Magnetic moments of CoB2GeO6 (R-3)

The starting structure is that of MgB2SnO6 (R-3), with Mg replaced by Co, and Sn replaced by Ge.

VASP relaxed the atoms and the lattice in PBE+U, with PBE PAW potentials (B, O, Co, Ge_d), a 520 eV cutoff, Gaussian smearing of 0.05 eV, U = 3.32 eV on Co d and 6×6×6 k-points along the computed cell's own vectors. r2SCAN was run once at that geometry, with no U, from the same starting spins. The spins are collinear and spin–orbit coupling is left out, so no moment has an orbital part. An atom's moment is the part within a sphere round it, so the atoms' moments needn't add up to the cell's. In a test, such moments on V to Ni lay typically 0.2 to 0.4 μB from measured ordered moments. In a test, a search of spin orders like the one below ended with antiparallel spins for three in four known antiferromagnets, and with parallel ones for seven in eight ferromagnets.

Computing times, on virtual CPUs of a shared Intel Xeon server
Method | k-points | Work | Runs | Total CPU time
PBE+U (VASP) | 6×6×6 | 1 cell of 10 atoms, relaxed | 6 | 82 min
r2SCAN (VASP) | 6×6×6 | 1 cell of 10 atoms, fixed geometry | 1 | 9.5 min
A total includes any relaxation, mostly from another method's geometry, and further runs for band edges, spin states, other properties or references, whose cells and meshes can differ.

The PBE+U formation energy is against the pure elements, each relaxed by the same method but with no U on Co. It includes the fitted corrections of Wang et al. (2021) that the Materials Project uses: −0.687 eV for each O and −1.638 eV for each Co. In a test on known compounds, such values lay typically 0.05 eV per atom from measured enthalpies, and over 0.18 in one case of ten. It doesn't show whether the crystal is stable against other compounds.

The crystal is trigonal (R-3). Its 10-atom cell in fractional coordinates:
a, b, c = 5.548, 5.548, 5.548 Å; α, β, γ = 49.37°, 49.37°, 49.37°
B 0.2422 0.2422 0.2422
B 0.7578 0.7578 0.7578
O 0.5318 0.9347 0.2659
O 0.2659 0.5318 0.9347
O 0.0653 0.7341 0.4682
O 0.4682 0.0653 0.7341
O 0.7341 0.4682 0.0653
O 0.9347 0.2659 0.5318
Co 0 0 0
Ge 0.5 0.5 0.5

Spin moments in μB, in the same order of atoms:
PBE+U: 0.00 0.00 0.03 0.03 0.03 0.03 0.03 0.03 2.76 0.01
r2SCAN: 0.00 0.00 0.04 0.04 0.04 0.04 0.04 0.04 2.73 0.01

Net spin moment of the 10-atom cell: PBE+U gives 3.00 μB, r2SCAN gives 3.00 μB
Formation energy: PBE+U gives −2.299 eV/atom
Volume: PBE+U gives 9.04 Å³ per atom

In PBE+U the state given has parallel spins, and a gap at the computed k-points. Its spins started with sizes of 4 μB on Co. The crystal was first relaxed from a start with parallel spins, and two other patterns of signs were then tried at that geometry. The first state is the one given. The nearest other had antiparallel spins that cancel, and lay within 1 meV per atom of Co of it, above or below. So small a difference leaves the true order open. The relaxation kept the symmetry of the atoms and their starting spins. Any distortions of under 0.02 Å were then averaged out.